Relaxed structures: Y6RhIn2

One point defect at a time was put into Y6RhIn2: Y vacancy (14-fold site); In interstitial; Xe interstitial. The perfect cell has 27 atoms. Its lattice was held, and the atoms relaxed.

A neutral Y vacancy (14-fold site) in Y6RhIn2 (P-62m), 27-atom cell, relaxed in r2SCAN:
{"group": "Amm2", "cell": {"a": 11.674, "b": 14.973, "c": 8.645}, "sites": [["In", "4d", 0, 0.1848, 0.4788], ["In", "8f", 0.3223, 0.1709, 0.494], ["Rh", "2b", 0.5, 0, 0.0464], ["Rh", "4c", 0.1645, 0, 0.9591], ["Y", "2b", 0.5, 0, 0.3978], ["Y", "4c", 0.152, 0, 0.4556], ["Y", "4c", 0.3512, 0, 0.7667], ["Y", "4d", 0, 0.1123, 0.1283], ["Y", "4e", 0.5, 0.2077, 0.7959], ["Y", "8f", 0.1562, 0.1772, 0.7897], ["Y", "8f", 0.322, 0.1177, 0.1237]]}

A neutral Y vacancy (14-fold site) in Y6RhIn2 (P-62m), 27-atom cell, relaxed in PBEsol:
{"group": "Amm2", "cell": {"a": 11.363, "b": 14.811, "c": 8.551}, "sites": [["In", "4d", 0, 0.1848, 0.4814], ["In", "8f", 0.3228, 0.1715, 0.493], ["Rh", "2b", 0.5, 0, 0.0403], ["Rh", "4c", 0.1579, 0, 0.9569], ["Y", "2b", 0.5, 0, 0.3962], ["Y", "4c", 0.1527, 0, 0.4553], ["Y", "4c", 0.3502, 0, 0.7641], ["Y", "4d", 0, 0.1134, 0.1326], ["Y", "4e", 0.5, 0.2055, 0.7959], ["Y", "8f", 0.156, 0.1762, 0.7923], ["Y", "8f", 0.3224, 0.1181, 0.1231]]}

A neutral In interstitial in Y6RhIn2 (P-62m), 27-atom cell, relaxed in r2SCAN:
28
Lattice="8.6448 0 0 -4.3224 7.4866 0 0 0 11.6739" pbc="T T T"
Rh -0.032 0.089 0.099
In -0.032 5.08 0.662
Y 0.852 2.068 2.014
In 4.29 2.585 1.995
Y -3.082 5.821 2.014
Y 2.135 7.352 2.014
In -0.032 5.08 3.442
Rh -0.032 0.089 3.923
Y 3.318 0.414 4.069
Y 6.656 2.828 4.069
Y 2.897 4.512 4.069
Y 0.893 1.999 5.85
Y -3.162 5.82 5.85
Y 2.174 7.422 5.85
In 4.29 2.585 6.171
In -0.032 5.08 6.322
Rh -0.032 0.089 7.844
Y 3.221 0.196 7.854
Y 6.894 2.852 7.854
Y 2.757 4.705 7.854
In -0.032 5.08 9.437
In 4.29 2.585 9.537
Y 0.898 1.991 9.839
Y -3.172 5.819 9.839
Y 2.178 7.43 9.839
Y 3.314 0.397 11.618
Y 6.673 2.833 11.618
Y 2.884 4.524 11.618

A neutral In interstitial in Y6RhIn2 (P-62m), 27-atom cell, relaxed in PBEsol:
28
Lattice="8.5511 0 0 -4.2756 7.4055 0 0 0 11.363" pbc="T T T"
Rh -0.032 0.088 0.095
In -0.032 5.025 0.617
In 4.244 2.557 1.946
Y 0.855 2.053 1.961
Y -3.049 5.743 1.961
Y 2.099 7.279 1.961
In -0.032 5.025 3.351
Rh -0.032 0.088 3.822
Y 3.27 0.4 3.963
Y 6.599 2.791 3.963
Y 2.863 4.479 3.963
Y 0.902 1.999 5.688
Y -3.119 5.73 5.688
Y 2.123 7.347 5.688
In 4.244 2.557 6.02
In -0.032 5.025 6.165
Rh -0.032 0.088 7.639
Y 3.146 0.196 7.644
Y 6.838 2.786 7.644
Y 2.748 4.688 7.644
In -0.032 5.025 9.156
In 4.244 2.557 9.271
Y 0.906 1.995 9.588
Y -3.125 5.728 9.588
Y 2.124 7.352 9.588
Y 3.265 0.388 11.312
Y 6.612 2.793 11.312
Y 2.855 4.489 11.312

A neutral Xe interstitial in Y6RhIn2 (P-62m), 27-atom cell, relaxed in r2SCAN:
28
Lattice="8.6448 0 0 -4.3224 7.4866 0 0 0 11.6739" pbc="T T T"
Y 6.725 0.099 1.402
In 4.3 2.47 1.728
Y 1.001 1.966 1.799
In 0.028 4.983 1.939
Y 5.243 5.483 1.889
Xe 1.945 0 3.891
Y 4.876 0 3.891
Rh 7.679 0 3.891
Y 6.924 2.938 3.859
Y 2.602 4.549 3.924
In 4.35 2.504 5.844
Y 0.92 2.004 5.894
Y 5.324 5.521 5.983
In -0.022 5.016 6.054
Y 2.403 7.388 6.381
Y 3.394 0.14 7.796
Rh 0.401 0.179 7.849
Y 6.849 2.973 7.875
Y 2.647 4.252 7.862
In 0.069 5.086 9.496
Y 5.384 5.584 9.594
Y 6.733 0 9.728
Y 1.061 1.903 9.862
In 4.392 2.401 9.961
Y -1.675 3.235 11.595
Y 2.526 4.514 11.581
Rh -3.922 7.307 11.608
Y -0.928 7.347 11.661
